Relaxed structures: TaVSe5

Hydrostatic pressure was applied to TaVSe5. The atoms and the lattice relaxed at each pressure.

TaVSe5 (I4mm), at 2 GPa, relaxed in PBEsol (VASP):
{"group": "I4mm", "cell": {"a": 6.558, "c": 11.275}, "sites": [["Se", "2a", 0, 0, 0.0047], ["Se", "8c", 0.2446, 0.2446, 0.2484], ["Ta", "2a", 0, 0, 0.798], ["V", "2a", 0, 0, 0.2035]]}

TaVSe5 (I4mm), at 4 GPa, relaxed in PBEsol (VASP):
{"group": "I4mm", "cell": {"a": 6.585, "c": 10.606}, "sites": [["Se", "2a", 0, 0, 0.0041], ["Se", "8c", 0.2439, 0.2439, 0.2494], ["Ta", "2a", 0, 0, 0.7868], ["V", "2a", 0, 0, 0.2116]]}

TaVSe5 (I4mm), at 8 GPa, relaxed in PBEsol (VASP):
{"group": "I4mm", "cell": {"a": 6.486, "c": 7.329}, "sites": [["Se", "2a", 0, 0, 0.9782], ["Se", "8c", 0.2452, 0.2452, 0.7787], ["Ta", "2a", 0, 0, 0.6175], ["V", "2a", 0, 0, 0.2894]]}
